Relaxed structures from a DFT study of interstitial B in Si (Fd-3m)

They can include metastable forms and reference structures, such as a clean host or a free molecule. Learned potentials proposed many of the starting structures, and made any amorphous part.

A periodic cell (BSi54, charge +1), relaxed in r2SCAN:
55
Lattice="8.1665 -8.1665 0 8.1665 0 8.1665 0 -8.1665 8.1665" pbc="T T T"
Si 7.589 -6.219 1.917
Si 4.802 -3.435 2.078
Si 1.922 -0.562 2.066
Si 8.802 -10.19 3.432
Si 6.147 -7.465 3.378
Si 3.375 -4.739 3.414
Si 4.769 -6.081 4.731
Si 7.445 -3.412 4.723
Si 7.455 -8.819 4.786
Si 10.182 -6.09 4.788
Si 2.03 -3.383 4.786
Si 4.742 -0.671 4.782
Si 6.104 -10.19 6.149
Si 11.546 -10.185 6.149
Si 8.827 -7.464 6.145
Si 3.391 -7.433 6.139
Si 6.103 -4.74 6.144
Si 8.799 -12.913 6.154
Si 7.46 -11.54 7.504
Si 4.763 -8.826 7.507
Si 10.186 -8.824 7.5
Si 7.465 -6.101 7.492
Si 12.901 -6.094 7.506
Si 4.741 -3.382 7.492
Si 10.185 -3.394 7.507
Si 1.894 -6.11 7.626
Si 7.466 -0.543 7.618
Si 1.829 -8.641 7.699
B 8.817 -15.629 8.894
Si 6.154 -12.955 8.861
Si 11.547 -12.916 8.895
Si 3.386 -10.19 8.899
Si 8.833 -10.188 8.865
Si 14.271 -10.189 8.895
Si 6.115 -7.459 8.876
Si 11.552 -7.47 8.865
Si 8.821 -4.752 8.878
Si 10.187 -11.542 10.231
Si 7.473 -8.831 10.219
Si 12.904 -8.823 10.235
Si 4.751 -6.106 10.232
Si 10.195 -6.11 10.22
Si 7.463 -3.391 10.232
Si 8.83 -12.952 11.539
Si 11.547 -15.608 11.601
Si 14.267 -12.909 11.598
Si 6.105 -10.18 11.58
Si 11.558 -10.198 11.594
Si 8.818 -7.457 11.584
Si 10.188 -8.827 12.919
Si 7.46 -6.103 12.943
Si 12.912 -11.551 12.956
Si 14.266 -15.606 14.321
Si 11.549 -12.906 14.317
Si 8.791 -10.193 14.303

A periodic cell (BSi54, charge -1), relaxed in r2SCAN:
55
Lattice="8.1665 -8.1665 0 8.1665 0 8.1665 0 -8.1665 8.1665" pbc="T T T"
Si 7.566 -6.204 1.927
Si 4.884 -3.527 2.08
Si 2.356 -0.953 2.314
Si 8.814 -10.228 3.428
Si 6.129 -7.449 3.392
Si 3.404 -4.78 3.43
Si 7.469 -8.823 4.749
Si 4.757 -0.672 4.745
Si 4.713 -6.156 4.818
Si 10.184 -6.101 4.754
Si 2.025 -3.403 4.752
Si 7.517 -3.356 4.804
Si 8.801 -12.883 6.083
Si 6.112 -10.185 6.132
Si 11.545 -10.189 6.114
Si 8.83 -7.468 6.123
Si 6.1 -4.736 6.122
Si 3.289 -7.493 6.26
Si 7.458 -11.557 7.481
Si 4.743 -8.864 7.52
Si 10.189 -8.832 7.483
Si 1.796 -6.086 7.542
Si 7.467 -6.099 7.477
Si 12.906 -6.099 7.477
Si 4.738 -3.373 7.484
Si 10.219 -3.363 7.519
Si 7.437 -0.422 7.518
Si 1.682 -8.489 8.38
B 8.468 -15.3 8.58
Si 11.483 -12.926 8.835
Si 8.826 -10.196 8.85
Si 14.29 -10.116 8.827
Si 6.114 -7.476 8.849
Si 6.181 -12.998 8.854
Si 3.558 -10.358 8.931
Si 11.551 -7.469 8.85
Si 8.841 -4.747 8.851
Si 10.183 -11.546 10.229
Si 7.471 -8.836 10.213
Si 12.907 -8.821 10.228
Si 4.734 -6.094 10.172
Si 10.194 -6.113 10.217
Si 7.466 -3.357 10.169
Si 14.257 -12.882 11.536
Si 11.611 -15.598 11.61
Si 8.81 -12.94 11.553
Si 6.135 -10.215 11.59
Si 11.534 -10.173 11.593
Si 8.823 -7.47 11.578
Si 12.904 -11.543 12.932
Si 7.439 -6.087 12.889
Si 10.175 -8.822 12.958
Si 14.22 -15.611 14.24
Si 11.539 -12.908 14.302
Si 8.838 -10.093 14.422

A periodic cell (BSi54, charge -1, atomic moments summing to 0.7 μB), relaxed in r2SCAN:
55
Lattice="8.1665 -8.1665 0 8.1665 0 8.1665 0 -8.1665 8.1665" pbc="T T T"
Si 7.552 -6.187 1.895
Si 4.854 -3.49 2.095
Si 2.21 -0.844 2.207
Si 8.825 -10.228 3.447
Si 6.148 -7.453 3.374
Si 3.403 -4.776 3.436
Si 7.47 -8.825 4.757
Si 4.733 -6.158 4.79
Si 10.188 -6.111 4.758
Si 2.037 -3.4 4.778
Si 7.521 -3.38 4.782
Si 4.764 -0.676 4.779
Si 8.792 -12.877 6.111
Si 6.102 -10.172 6.134
Si 11.552 -10.191 6.141
Si 8.828 -7.468 6.131
Si 6.107 -4.746 6.114
Si 3.301 -7.481 6.229
Si 7.451 -11.533 7.478
Si 4.728 -8.846 7.519
Si 10.188 -8.827 7.497
Si 7.466 -6.103 7.485
Si 12.893 -6.092 7.478
Si 4.75 -3.388 7.49
Si 10.208 -3.36 7.519
Si 1.841 -6.095 7.556
Si 7.462 -0.485 7.552
Si 1.748 -8.544 8.196
B 8.502 -15.312 8.584
Si 6.151 -12.958 8.848
Si 11.503 -12.93 8.856
Si 3.515 -10.32 8.92
Si 8.826 -10.194 8.862
Si 14.292 -10.146 8.855
Si 6.105 -7.474 8.857
Si 11.555 -7.466 8.863
Si 8.836 -4.742 8.856
Si 10.189 -11.55 10.229
Si 7.467 -8.83 10.219
Si 12.914 -8.828 10.231
Si 4.73 -6.112 10.195
Si 10.192 -6.105 10.219
Si 7.474 -3.369 10.197
Si 8.817 -12.957 11.537
Si 11.592 -15.628 11.617
Si 14.256 -12.895 11.553
Si 6.139 -10.209 11.602
Si 11.54 -10.18 11.592
Si 8.826 -7.465 11.582
Si 12.905 -11.546 12.94
Si 10.181 -8.824 12.94
Si 7.449 -6.087 12.91
Si 14.241 -15.599 14.279
Si 11.528 -12.909 14.301
Si 8.835 -10.113 14.39

A periodic cell (BSi54, charge -3), relaxed in r2SCAN:
55
Lattice="8.1665 -8.1665 0 8.1665 0 8.1665 0 -8.1665 8.1665" pbc="T T T"
Si 7.593 -6.233 1.887
Si 4.883 -3.525 2.079
Si 2.316 -0.931 2.264
Si 8.836 -10.223 3.435
Si 6.156 -7.443 3.385
Si 3.411 -4.779 3.44
Si 7.481 -8.83 4.749
Si 4.697 -6.193 4.814
Si 10.196 -6.117 4.754
Si 2.027 -3.386 4.752
Si 7.542 -3.358 4.804
Si 4.753 -0.667 4.756
Si 8.802 -12.844 6.077
Si 6.111 -10.172 6.133
Si 11.553 -10.194 6.127
Si 8.828 -7.466 6.13
Si 6.093 -4.746 6.101
Si 3.236 -7.508 6.312
Si 7.455 -11.539 7.461
Si 4.712 -8.855 7.531
Si 10.191 -8.831 7.497
Si 1.763 -6.086 7.526
Si 7.464 -6.103 7.478
Si 12.899 -6.098 7.461
Si 4.739 -3.379 7.493
Si 10.217 -3.332 7.533
Si 7.461 -0.407 7.523
Si 1.738 -8.499 8.366
B 8.467 -15.282 8.52
Si 6.191 -13 8.849
Si 11.471 -12.947 8.827
Si 14.31 -10.114 8.824
Si 8.84 -4.737 8.847
Si 3.551 -10.352 8.935
Si 8.822 -10.199 8.864
Si 6.101 -7.477 8.854
Si 11.558 -7.463 8.864
Si 10.188 -11.561 10.231
Si 7.465 -8.828 10.224
Si 12.924 -8.83 10.232
Si 4.713 -6.114 10.171
Si 10.189 -6.105 10.22
Si 7.478 -3.347 10.172
Si 8.804 -12.969 11.545
Si 14.251 -12.886 11.527
Si 11.597 -15.627 11.616
Si 6.137 -10.222 11.604
Si 11.536 -10.178 11.592
Si 8.826 -7.465 11.593
Si 12.904 -11.542 12.936
Si 10.18 -8.827 12.947
Si 7.44 -6.077 12.903
Si 14.214 -15.612 14.247
Si 11.524 -12.911 14.302
Si 8.845 -10.067 14.45

A periodic cell (BSi54, charge -3, atomic moments summing to 0.5 μB), relaxed in r2SCAN:
55
Lattice="8.1665 -8.1665 0 8.1665 0 8.1665 0 -8.1665 8.1665" pbc="T T T"
Si 1.943 -0.544 1.946
Si 4.775 -3.446 1.996
Si 7.767 -6.152 2.104
Si 8.891 -10.193 3.383
Si 6.217 -7.459 3.414
Si 3.41 -4.758 3.431
Si 4.64 -0.736 4.638
Si 7.514 -8.877 4.777
Si 4.78 -6.129 4.786
Si 10.237 -6.114 4.783
Si 1.966 -3.475 4.791
Si 7.478 -3.382 4.78
Si 11.539 -10.258 6.116
Si 8.871 -7.494 6.148
Si 6.164 -10.233 6.17
Si 3.401 -7.491 6.227
Si 6.132 -4.752 6.161
Si 8.823 -13.098 6.261
Si 7.309 -0.852 7.178
Si 7.5 -11.615 7.514
Si 4.784 -8.878 7.511
Si 10.22 -8.876 7.489
Si 12.999 -6.177 7.461
Si 7.503 -6.132 7.493
Si 4.752 -3.398 7.497
Si 10.238 -3.408 7.485
Si 2.063 -6.22 7.738
Si 7.837 -15.092 7.84
Si 14.317 -10.208 8.837
Si 11.603 -7.504 8.84
Si 6.24 -13.07 8.877
Si 11.604 -12.895 8.909
Si 3.372 -10.184 8.895
Si 8.853 -10.226 8.877
Si 6.136 -7.49 8.88
Si 8.874 -4.771 8.86
B 9.188 -15.336 9.285
Si 7.495 -8.87 10.219
Si 13.008 -8.814 10.2
Si 4.777 -6.121 10.227
Si 10.24 -6.141 10.207
Si 7.515 -3.389 10.19
Si 10.241 -11.535 10.251
Si 11.508 -15.66 11.518
Si 14.325 -12.921 11.565
Si 6.099 -10.24 11.559
Si 11.638 -10.168 11.588
Si 8.862 -7.5 11.58
Si 8.887 -12.865 11.667
Si 12.962 -11.574 12.942
Si 10.251 -8.826 12.946
Si 7.47 -6.162 12.918
Si 14.151 -15.748 14.118
Si 11.607 -12.944 14.335
Si 8.905 -10.254 14.254

A periodic cell (BSi54, charge -2, atomic moments summing to 0.3 μB), relaxed in r2SCAN:
55
Lattice="8.1665 -8.1665 0 8.1665 0 8.1665 0 -8.1665 8.1665" pbc="T T T"
Si 7.581 -6.22 1.898
Si 4.881 -3.523 2.076
Si 2.331 -0.94 2.296
Si 8.827 -10.225 3.44
Si 6.144 -7.445 3.383
Si 3.41 -4.779 3.434
Si 7.471 -8.826 4.751
Si 4.711 -6.173 4.813
Si 10.19 -6.104 4.756
Si 2.024 -3.4 4.753
Si 7.532 -3.358 4.803
Si 4.756 -0.67 4.75
Si 8.805 -12.868 6.084
Si 6.107 -10.175 6.137
Si 11.546 -10.19 6.117
Si 8.831 -7.469 6.126
Si 6.099 -4.739 6.112
Si 3.266 -7.494 6.274
Si 7.455 -11.549 7.469
Si 4.72 -8.856 7.524
Si 10.191 -8.833 7.492
Si 1.781 -6.095 7.532
Si 7.466 -6.1 7.48
Si 12.903 -6.098 7.467
Si 4.737 -3.377 7.488
Si 10.219 -3.342 7.527
Si 7.451 -0.416 7.52
Si 1.71 -8.508 8.391
B 8.469 -15.295 8.546
Si 11.477 -12.942 8.826
Si 14.302 -10.118 8.821
Si 8.841 -4.737 8.848
Si 6.185 -12.998 8.85
Si 3.551 -10.348 8.935
Si 8.821 -10.199 8.857
Si 6.102 -7.475 8.851
Si 11.556 -7.465 8.857
Si 10.187 -11.556 10.227
Si 7.464 -8.832 10.218
Si 12.918 -8.828 10.226
Si 4.721 -6.103 10.177
Si 10.191 -6.106 10.218
Si 7.475 -3.348 10.175
Si 8.806 -12.955 11.545
Si 14.257 -12.884 11.533
Si 11.601 -15.613 11.618
Si 6.136 -10.221 11.597
Si 11.535 -10.176 11.59
Si 8.824 -7.467 11.584
Si 12.905 -11.543 12.935
Si 7.439 -6.081 12.898
Si 10.178 -8.825 12.951
Si 14.219 -15.615 14.245
Si 11.531 -12.907 14.306
Si 8.842 -10.077 14.435

A periodic cell (BSi54, atomic moments summing to 0.3 μB), relaxed in r2SCAN:
55
Lattice="8.1665 -8.1665 0 8.1665 0 8.1665 0 -8.1665 8.1665" pbc="T T T"
Si 7.59 -6.228 1.905
Si 1.936 -0.559 2.04
Si 4.803 -3.44 2.07
Si 8.811 -10.178 3.421
Si 6.152 -7.457 3.381
Si 3.378 -4.736 3.419
Si 4.762 -6.09 4.735
Si 7.464 -3.404 4.722
Si 7.461 -8.82 4.782
Si 10.182 -6.101 4.777
Si 2.028 -3.373 4.782
Si 4.736 -0.67 4.775
Si 6.107 -10.186 6.148
Si 8.825 -7.463 6.146
Si 6.108 -4.74 6.128
Si 8.803 -12.904 6.157
Si 11.553 -10.19 6.154
Si 3.376 -7.432 6.159
Si 7.459 -11.535 7.493
Si 4.759 -8.821 7.503
Si 10.187 -8.827 7.503
Si 7.465 -6.097 7.492
Si 12.892 -6.098 7.495
Si 4.749 -3.389 7.496
Si 10.185 -3.385 7.505
Si 1.894 -6.124 7.623
Si 7.482 -0.536 7.623
Si 1.855 -8.641 7.738
B 8.805 -15.617 8.884
Si 6.154 -12.961 8.85
Si 11.54 -12.921 8.891
Si 3.405 -10.204 8.89
Si 8.828 -10.191 8.872
Si 14.272 -10.18 8.892
Si 6.115 -7.459 8.877
Si 11.551 -7.471 8.872
Si 8.824 -4.749 8.876
Si 10.184 -11.551 10.234
Si 7.469 -8.828 10.225
Si 12.907 -8.826 10.244
Si 4.751 -6.104 10.226
Si 10.19 -6.109 10.226
Si 7.464 -3.384 10.226
Si 8.816 -12.965 11.536
Si 11.545 -15.61 11.592
Si 14.268 -12.906 11.596
Si 6.103 -10.189 11.583
Si 11.546 -10.196 11.599
Si 8.819 -7.46 11.594
Si 10.183 -8.829 12.934
Si 12.908 -11.549 12.957
Si 7.457 -6.103 12.951
Si 14.259 -15.616 14.323
Si 11.537 -12.912 14.312
Si 8.782 -10.173 14.333

A periodic cell (BSi54, atomic moments summing to 0.4 μB), relaxed in r2SCAN:
55
Lattice="8.1665 -8.1665 0 8.1665 0 8.1665 0 -8.1665 8.1665" pbc="T T T"
Si 7.543 -6.18 1.925
Si 4.856 -3.498 2.096
Si 2.215 -0.82 2.195
Si 8.817 -10.216 3.43
Si 6.132 -7.459 3.388
Si 3.395 -4.777 3.433
Si 7.469 -8.821 4.76
Si 4.735 -6.139 4.799
Si 10.186 -6.103 4.763
Si 2.035 -3.399 4.77
Si 7.504 -3.38 4.783
Si 4.756 -0.683 4.768
Si 8.786 -12.894 6.104
Si 6.109 -10.184 6.133
Si 11.545 -10.19 6.136
Si 8.832 -7.468 6.132
Si 6.107 -4.742 6.131
Si 3.324 -7.486 6.217
Si 7.455 -11.545 7.489
Si 4.755 -8.855 7.52
Si 10.187 -8.829 7.494
Si 7.471 -6.103 7.485
Si 12.898 -6.096 7.488
Si 4.744 -3.382 7.487
Si 10.212 -3.377 7.52
Si 7.429 -0.492 7.546
Si 1.854 -6.071 7.569
Si 1.729 -8.519 8.11
B 8.514 -15.347 8.636
Si 6.153 -12.965 8.852
Si 11.514 -12.915 8.872
Si 3.519 -10.319 8.927
Si 8.829 -10.196 8.857
Si 14.276 -10.149 8.864
Si 6.117 -7.472 8.86
Si 11.551 -7.47 8.858
Si 8.837 -4.75 8.861
Si 10.185 -11.541 10.236
Si 7.471 -8.838 10.215
Si 12.902 -8.823 10.234
Si 4.746 -6.102 10.196
Si 10.194 -6.113 10.219
Si 7.471 -3.372 10.193
Si 8.821 -12.945 11.548
Si 11.597 -15.609 11.61
Si 14.261 -12.89 11.557
Si 6.135 -10.207 11.594
Si 11.541 -10.18 11.597
Si 8.824 -7.471 11.575
Si 12.907 -11.546 12.94
Si 10.177 -8.824 12.944
Si 7.449 -6.097 12.9
Si 14.236 -15.597 14.267
Si 11.54 -12.907 14.304
Si 8.831 -10.13 14.379

A periodic cell (BSi128, charge +1), relaxed in r2SCAN:
129
Lattice="10.8887 -10.8887 0 10.8887 0 10.8887 0 -10.8887 10.8887" pbc="T T T"
Si 10.33 -8.968 1.919
Si 7.513 -6.152 2.04
Si 1.931 -0.57 2.045
Si 4.786 -3.425 2.077
Si 11.546 -12.928 3.399
Si 8.889 -10.208 3.36
Si 6.13 -7.495 3.394
Si 3.4 -4.776 3.407
Si 7.514 -8.848 4.736
Si 10.209 -6.152 4.736
Si 10.199 -11.567 4.765
Si 12.929 -8.838 4.765
Si 4.772 -6.129 4.759
Si 2.051 -3.395 4.757
Si 7.49 -3.41 4.759
Si 4.756 -0.69 4.758
Si 11.571 -15.653 6.125
Si 8.843 -12.93 6.125
Si 14.29 -12.929 6.13
Si 6.139 -10.208 6.109
Si 11.573 -10.211 6.118
Si 3.4 -7.483 6.111
Si 8.855 -7.494 6.119
Si 6.127 -4.765 6.121
Si 10.209 -14.289 7.482
Si 7.487 -11.564 7.484
Si 12.929 -11.567 7.487
Si 10.214 -8.853 7.482
Si 4.789 -8.81 7.462
Si 15.652 -8.847 7.483
Si 2.053 -6.133 7.493
Si 7.49 -6.128 7.475
Si 12.926 -6.125 7.484
Si 4.767 -3.406 7.483
Si 10.171 -3.427 7.462
Si 7.493 -0.692 7.494
Si 11.545 -18.377 8.849
Si 8.844 -15.648 8.842
Si 14.29 -15.648 8.849
Si 6.133 -12.936 8.839
Si 11.569 -12.93 8.844
Si 17.009 -12.929 8.848
Si 3.401 -10.176 8.846
Si 8.851 -10.209 8.844
Si 14.292 -10.207 8.844
Si 6.139 -7.48 8.848
Si 11.571 -7.489 8.843
Si 8.841 -4.777 8.849
Si 10.197 -17.009 10.208
Si 7.488 -14.292 10.211
Si 12.93 -14.287 10.208
Si 4.791 -11.567 10.208
Si 10.212 -11.568 10.206
Si 15.65 -11.567 10.208
Si 7.495 -8.847 10.205
Si 12.93 -8.849 10.206
Si 18.371 -8.837 10.208
Si 4.757 -6.133 10.196
Si 10.209 -6.133 10.204
Si 15.653 -6.126 10.211
Si 7.494 -3.396 10.197
Si 12.929 -3.428 10.209
Si 1.931 -8.84 10.321
Si 10.201 -0.571 10.319
Si 1.83 -11.358 10.413
B 11.547 -21.072 11.588
Si 8.889 -18.417 11.568
Si 14.29 -18.374 11.593
Si 6.139 -15.666 11.568
Si 11.575 -15.658 11.563
Si 17.013 -15.652 11.566
Si 3.398 -12.925 11.598
Si 8.854 -12.932 11.565
Si 14.294 -12.932 11.569
Si 19.736 -12.929 11.593
Si 6.14 -10.203 11.573
Si 11.57 -10.208 11.566
Si 17.019 -10.213 11.564
Si 8.847 -7.485 11.57
Si 14.293 -7.492 11.565
Si 11.565 -4.779 11.572
Si 12.93 -17.009 12.942
Si 10.216 -14.295 12.922
Si 15.655 -14.292 12.928
Si 7.495 -11.573 12.928
Si 12.931 -11.569 12.925
Si 18.371 -11.568 12.941
Si 15.656 -8.853 12.923
Si 4.777 -8.844 12.931
Si 10.21 -8.848 12.925
Si 7.485 -6.123 12.926
Si 12.934 -6.133 12.928
Si 10.206 -3.416 12.932
Si 11.569 -18.416 14.248
Si 14.291 -21.073 14.287
Si 17.019 -18.368 14.295
Si 8.856 -15.656 14.282
Si 19.73 -15.657 14.295
Si 14.295 -15.648 14.294
Si 6.137 -12.927 14.295
Si 11.573 -12.932 14.284
Si 17.011 -12.932 14.294
Si 8.848 -10.204 14.288
Si 14.294 -10.21 14.285
Si 11.566 -7.485 14.288
Si 12.927 -14.292 15.65
Si 10.209 -11.571 15.64
Si 15.654 -11.565 15.65
Si 12.933 -8.847 15.64
Si 15.652 -17.012 15.653
Si 18.374 -14.29 15.652
Si 7.485 -8.849 15.652
Si 10.211 -6.123 15.652
Si 17.015 -21.098 17.013
Si 14.292 -18.37 17.014
Si 19.73 -18.368 17.007
Si 11.57 -15.666 16.997
Si 17.016 -15.654 17.009
Si 8.844 -12.927 16.999
Si 14.298 -12.937 17.003
Si 11.565 -10.203 16.996
Si 12.929 -11.568 18.346
Si 18.373 -17.012 18.374
Si 15.656 -14.294 18.37
Si 10.206 -8.843 18.36
Si 19.739 -21.072 19.736
Si 17.01 -18.371 19.731
Si 14.298 -15.659 19.728
Si 11.538 -12.928 19.735

A periodic cell (BSi128, charge -1), relaxed in r2SCAN:
129
Lattice="10.8887 -10.8887 0 10.8887 0 10.8887 0 -10.8887 10.8887" pbc="T T T"
Si 10.286 -8.929 1.884
Si 7.534 -6.177 2.053
Si 4.906 -3.548 2.089
Si 2.343 -0.972 2.283
Si 11.576 -12.986 3.442
Si 8.898 -10.197 3.354
Si 6.146 -7.508 3.414
Si 3.437 -4.81 3.428
Si 10.22 -11.567 4.746
Si 12.929 -8.859 4.748
Si 7.515 -8.874 4.761
Si 4.783 -6.169 4.796
Si 10.233 -6.157 4.761
Si 2.062 -3.437 4.775
Si 7.526 -3.427 4.795
Si 4.798 -0.703 4.776
Si 11.577 -15.661 6.115
Si 8.857 -12.925 6.114
Si 14.306 -12.946 6.127
Si 6.122 -10.206 6.147
Si 11.58 -10.219 6.12
Si 8.854 -7.495 6.13
Si 6.141 -4.784 6.14
Si 3.417 -7.518 6.156
Si 10.216 -14.293 7.474
Si 7.492 -11.579 7.489
Si 12.94 -11.581 7.484
Si 10.219 -8.858 7.489
Si 15.653 -8.856 7.474
Si 2.048 -6.116 7.462
Si 7.497 -6.139 7.511
Si 12.939 -6.13 7.49
Si 4.775 -3.418 7.496
Si 7.47 -0.691 7.459
Si 4.731 -8.891 7.557
Si 10.248 -3.37 7.556
Si 11.522 -18.313 8.778
Si 14.29 -15.664 8.847
Si 8.845 -15.643 8.835
Si 11.576 -12.939 8.844
Si 17.021 -12.933 8.845
Si 14.298 -10.216 8.844
Si 6.131 -12.933 8.858
Si 8.853 -10.216 8.852
Si 6.118 -7.502 8.856
Si 11.577 -7.491 8.851
Si 8.86 -4.758 8.855
Si 3.304 -10.228 8.996
Si 10.184 -17.008 10.204
Si 7.495 -14.301 10.212
Si 12.932 -14.302 10.211
Si 10.215 -11.58 10.212
Si 15.66 -11.573 10.21
Si 7.487 -8.859 10.217
Si 12.939 -8.855 10.211
Si 1.8 -8.794 10.229
Si 18.365 -8.826 10.202
Si 4.738 -6.155 10.216
Si 10.219 -6.126 10.216
Si 15.659 -6.134 10.212
Si 7.513 -3.378 10.216
Si 10.15 -0.435 10.226
Si 4.767 -11.606 10.252
Si 12.964 -3.403 10.252
Si 1.666 -11.185 11.079
B 11.179 -20.721 11.228
Si 8.868 -18.4 11.579
Si 14.21 -18.406 11.557
Si 6.207 -15.736 11.566
Si 11.567 -15.665 11.566
Si 17.009 -15.649 11.56
Si 8.856 -12.942 11.576
Si 14.294 -12.935 11.568
Si 19.765 -12.848 11.554
Si 6.136 -10.229 11.581
Si 11.576 -10.216 11.572
Si 17.022 -10.208 11.565
Si 8.855 -7.493 11.572
Si 14.3 -7.495 11.576
Si 11.589 -4.774 11.58
Si 3.579 -13.107 11.652
Si 12.924 -17.015 12.949
Si 10.216 -14.306 12.938
Si 15.652 -14.293 12.937
Si 7.5 -11.585 12.946
Si 12.935 -11.577 12.938
Si 18.373 -11.564 12.947
Si 4.745 -8.852 12.903
Si 10.216 -8.856 12.938
Si 15.663 -8.857 12.938
Si 7.486 -6.122 12.919
Si 12.944 -6.139 12.946
Si 10.215 -3.378 12.901
Si 11.557 -18.429 14.242
Si 14.354 -21.099 14.335
Si 16.998 -18.374 14.264
Si 8.866 -15.678 14.302
Si 14.283 -15.646 14.302
Si 19.737 -15.632 14.263
Si 6.169 -12.967 14.316
Si 11.572 -12.937 14.299
Si 17.006 -12.923 14.302
Si 8.857 -10.218 14.301
Si 14.295 -10.213 14.299
Si 11.577 -7.496 14.301
Si 15.651 -17.015 15.647
Si 18.378 -14.288 15.647
Si 7.472 -8.846 15.629
Si 10.207 -6.11 15.629
Si 12.929 -14.288 15.677
Si 10.217 -11.578 15.669
Si 15.647 -11.569 15.677
Si 12.936 -8.857 15.67
Si 17.02 -21.105 17.003
Si 14.287 -18.383 17.003
Si 19.716 -18.355 16.973
Si 11.564 -15.65 17.036
Si 17.009 -15.647 17.007
Si 8.875 -12.947 17.042
Si 14.277 -12.917 17.045
Si 11.573 -10.215 17.029
Si 10.181 -8.824 18.331
Si 18.369 -17.008 18.366
Si 15.652 -14.29 18.385
Si 12.921 -11.564 18.427
Si 19.666 -21.055 19.663
Si 17.002 -18.373 19.723
Si 14.293 -15.656 19.748
Si 11.583 -12.833 19.884

A periodic cell (BSi128, atomic moments summing to 0.4 μB), relaxed in r2SCAN:
129
Lattice="10.8887 -10.8887 0 10.8887 0 10.8887 0 -10.8887 10.8887" pbc="T T T"
Si 10.27 -8.914 1.906
Si 7.516 -6.16 2.064
Si 4.878 -3.521 2.103
Si 2.239 -0.872 2.193
Si 11.572 -12.974 3.435
Si 8.89 -10.206 3.362
Si 6.139 -7.508 3.42
Si 3.428 -4.807 3.434
Si 10.219 -11.567 4.755
Si 7.515 -8.868 4.763
Si 12.927 -8.86 4.757
Si 4.781 -6.161 4.799
Si 10.226 -6.158 4.763
Si 2.065 -3.431 4.781
Si 7.518 -3.426 4.799
Si 4.791 -0.706 4.782
Si 11.576 -15.665 6.129
Si 8.857 -12.929 6.121
Si 14.303 -12.945 6.138
Si 6.128 -10.213 6.144
Si 11.58 -10.222 6.129
Si 8.855 -7.498 6.136
Si 6.137 -4.782 6.147
Si 3.414 -7.515 6.155
Si 10.218 -14.293 7.482
Si 7.495 -11.578 7.493
Si 12.939 -11.582 7.494
Si 4.753 -8.871 7.542
Si 10.218 -8.861 7.494
Si 15.651 -8.86 7.483
Si 2.053 -6.128 7.485
Si 7.496 -6.139 7.509
Si 12.936 -6.136 7.493
Si 4.774 -3.418 7.503
Si 10.227 -3.397 7.54
Si 7.484 -0.697 7.485
Si 11.515 -18.334 8.808
Si 8.843 -15.641 8.841
Si 14.293 -15.664 8.86
Si 6.137 -12.94 8.856
Si 11.574 -12.938 8.854
Si 17.019 -12.937 8.859
Si 8.856 -10.22 8.857
Si 14.295 -10.217 8.854
Si 6.128 -7.498 8.867
Si 11.578 -7.498 8.856
Si 8.854 -4.771 8.867
Si 3.336 -10.223 8.96
Si 10.183 -17.001 10.214
Si 7.494 -14.3 10.222
Si 12.933 -14.299 10.217
Si 4.783 -11.602 10.245
Si 10.216 -11.58 10.22
Si 15.655 -11.576 10.217
Si 7.495 -8.86 10.22
Si 12.937 -8.858 10.221
Si 18.358 -8.828 10.214
Si 4.748 -6.151 10.224
Si 10.219 -6.136 10.22
Si 15.656 -6.135 10.221
Si 7.507 -3.39 10.222
Si 12.958 -3.421 10.245
Si 1.863 -8.79 10.265
Si 10.15 -0.506 10.261
Si 1.713 -11.229 10.851
B 11.223 -20.766 11.302
Si 8.852 -18.385 11.579
Si 14.244 -18.393 11.594
Si 6.184 -15.715 11.574
Si 11.57 -15.661 11.574
Si 17.014 -15.656 11.577
Si 3.547 -13.076 11.639
Si 8.857 -12.942 11.582
Si 14.293 -12.936 11.578
Si 19.75 -12.885 11.59
Si 6.143 -10.226 11.584
Si 11.575 -10.218 11.582
Si 17.016 -10.213 11.574
Si 8.856 -7.497 11.58
Si 14.298 -7.498 11.582
Si 11.584 -4.783 11.584
Si 10.215 -14.305 12.943
Si 15.653 -14.295 12.942
Si 7.499 -11.586 12.949
Si 12.935 -11.578 12.946
Si 4.764 -8.859 12.923
Si 10.216 -8.858 12.944
Si 15.66 -8.858 12.943
Si 7.491 -6.129 12.932
Si 12.943 -6.141 12.949
Si 10.219 -3.401 12.92
Si 12.927 -17.007 12.957
Si 18.365 -11.569 12.956
Si 14.339 -21.1 14.328
Si 11.564 -18.423 14.25
Si 17.007 -18.375 14.285
Si 8.864 -15.672 14.308
Si 14.29 -15.647 14.311
Si 19.737 -15.643 14.284
Si 6.165 -12.959 14.322
Si 11.572 -12.94 14.305
Si 17.005 -12.932 14.311
Si 8.854 -10.219 14.304
Si 14.296 -10.215 14.306
Si 11.576 -7.496 14.305
Si 7.479 -8.853 15.644
Si 10.211 -6.119 15.644
Si 15.652 -17.019 15.658
Si 12.93 -14.292 15.677
Si 18.378 -14.292 15.658
Si 10.213 -11.58 15.668
Si 15.649 -11.572 15.678
Si 12.936 -8.856 15.669
Si 17.024 -21.107 17.019
Si 14.289 -18.386 17.011
Si 19.719 -18.36 16.99
Si 11.569 -15.659 17.032
Si 17.012 -15.653 17.017
Si 8.871 -12.946 17.042
Si 14.283 -12.926 17.041
Si 11.574 -10.218 17.024
Si 10.19 -8.835 18.34
Si 18.37 -17.012 18.378
Si 15.654 -14.295 18.387
Si 12.925 -11.568 18.409
Si 19.689 -21.05 19.696
Si 16.999 -18.374 19.73
Si 14.297 -15.665 19.745
Si 11.578 -12.868 19.844
